Relaxed structures: GeSc2Te4

In GeSc2Te4, every Ge atom was replaced by Sn or Pb. Each began in the structure of GeSc2Te4, and the atoms and the lattice relaxed within its symmetry.

SnSc2Te4 (R-3m), held on the lattice of GeSc2Te4, relaxed in rVV10 (doubtful):
{"group": "R-3m", "cell": {"a": 4.208, "c": 41.223}, "sites": [["Sc", "6c", 0, 0, 0.4271], ["Sn", "3a", 0, 0, 0], ["Te", "6c", 0, 0, 0.13], ["Te", "6c", 0, 0, 0.2847]]}
